Computed properties of Fe2Co4CdSi (R-3m)

This crystal was derived from Fe2Co4ZnSi (R-3m; itself made from Co2FeAl by substitution) by replacing Zn by Cd.

VASP relaxed the cell in PBEsol, with PBE PAW potentials (Si, Fe, Co, Cd), a 450 eV cutoff, Gaussian smearing of 0.1 eV. A copy was also relaxed with the machine-learned potential PET-OMat-S.

Computing times, on virtual CPUs of a shared server
Method | k-points | One run
PBEsol (VASP) | 11×11×11 | 3.8 min on 6 CPUs
PET-OMat-S | n/a | under 1 s on 1 CPU
One run is the wall time to compute the 8-atom cell from scratch, at fixed geometry with those k-points, plus any analysis of its bands, orbitals and charges, which differs between methods.

The density of states is a broadened average over interpolated bands, and can be 20% or more from the value at the Fermi level itself. The orbitals' densities at the program's own Fermi level add up to more than the PBEsol density of states. Two such values in three are over 10% too low, and some by half. The spins were started parallel, and another order may lie lower.

data_Fe2Co4CdSi
_symmetry_space_group_name_H-M 'R-3m'
_symmetry_Int_Tables_number 166
_cell_length_a 4.011
_cell_length_b 4.011
_cell_length_c 19.981
_cell_angle_alpha 90
_cell_angle_beta 90
_cell_angle_gamma 120
loop_
_atom_site_label
_atom_site_fract_x
_atom_site_fract_y
_atom_site_fract_z
Si1 0 0 0.5
Fe1 0 0 0.2498
Co1 0 0 0.3857
Co2 0 0 0.1313
Cd1 0 0 0

At 0 K, PET-OMat-S finds no imaginary vibration in a supercell of 32 atoms.

Property | Method and value
Formation energy (eV/atom) | PBEsol gives −0.109, PET-OMat-S gives −0.086
Spin moment per atom (μB) | PBEsol gives 1.25
Volume per atom (Å³) | PBEsol gives 11.60, PET-OMat-S gives 12.12
Bulk modulus (GPa) | PET-OMat-S gives 179
Density of states at E_F (states/eV per atom) | PBEsol gives 0.36

It has no band gap in PBEsol, and the states at the Fermi level are mainly Co d and Fe d.